Relaxed structures: Ga2AlB3N6

Hydrostatic pressure was applied to Ga2AlB3N6. The atoms and the lattice relaxed at each pressure.

Ga2AlB3N6 (Amm2), unstable to distortion according to a learned potential, relaxed in PBE+D3(BJ) (VASP):
{"group": "Amm2", "cell": {"a": 6.592, "b": 2.779, "c": 15.177}, "sites": [["Al", "2b", 0.5, 0, 0.6753], ["B", "2a", 0, 0, 0.6389], ["B", "2a", 0, 0, 0.9918], ["B", "2b", 0.5, 0, 0.0187], ["Ga", "2a", 0, 0, 0.3157], ["Ga", "2b", 0.5, 0, 0.3602], ["N", "2a", 0, 0, 0.1872], ["N", "2a", 0, 0, 0.5412], ["N", "2a", 0, 0, 0.8953], ["N", "2b", 0.5, 0, 0.1103], ["N", "2b", 0.5, 0, 0.4769], ["N", "2b", 0.5, 0, 0.7885]]}

Ga2AlB3N6 (Amm2), at 1.5 GPa, relaxed in PBE+D3(BJ) (VASP):
{"group": "Amm2", "cell": {"a": 6.33, "b": 2.771, "c": 15.166}, "sites": [["Al", "2b", 0.5, 0, 0.6751], ["B", "2a", 0, 0, 0.639], ["B", "2a", 0, 0, 0.9921], ["B", "2b", 0.5, 0, 0.0185], ["Ga", "2a", 0, 0, 0.3156], ["Ga", "2b", 0.5, 0, 0.3604], ["N", "2a", 0, 0, 0.1874], ["N", "2a", 0, 0, 0.5414], ["N", "2a", 0, 0, 0.8956], ["N", "2b", 0.5, 0, 0.1099], ["N", "2b", 0.5, 0, 0.4768], ["N", "2b", 0.5, 0, 0.7883]]}

Ga2AlB3N6 (Amm2), at 3 GPa, relaxed in PBE+D3(BJ) (VASP):
{"group": "Amm2", "cell": {"a": 6.148, "b": 2.763, "c": 15.157}, "sites": [["Al", "2b", 0.5, 0, 0.3249], ["B", "2a", 0, 0, 0.0079], ["B", "2a", 0, 0, 0.3611], ["B", "2b", 0.5, 0, 0.9815], ["Ga", "2a", 0, 0, 0.6846], ["Ga", "2b", 0.5, 0, 0.6393], ["N", "2a", 0, 0, 0.1044], ["N", "2a", 0, 0, 0.4585], ["N", "2a", 0, 0, 0.8126], ["N", "2b", 0.5, 0, 0.2118], ["N", "2b", 0.5, 0, 0.5231], ["N", "2b", 0.5, 0, 0.8902]]}

Ga2AlB3N6 (Amm2), at 6 GPa, relaxed in PBE+D3(BJ) (VASP):
{"group": "Amm2", "cell": {"a": 5.895, "b": 2.748, "c": 15.139}, "sites": [["Al", "2b", 0.5, 0, 0.3248], ["B", "2a", 0, 0, 0.0079], ["B", "2a", 0, 0, 0.3614], ["B", "2b", 0.5, 0, 0.9814], ["Ga", "2a", 0, 0, 0.6851], ["Ga", "2b", 0.5, 0, 0.6387], ["N", "2a", 0, 0, 0.1043], ["N", "2a", 0, 0, 0.4586], ["N", "2a", 0, 0, 0.8128], ["N", "2b", 0.5, 0, 0.2117], ["N", "2b", 0.5, 0, 0.5229], ["N", "2b", 0.5, 0, 0.8903]]}
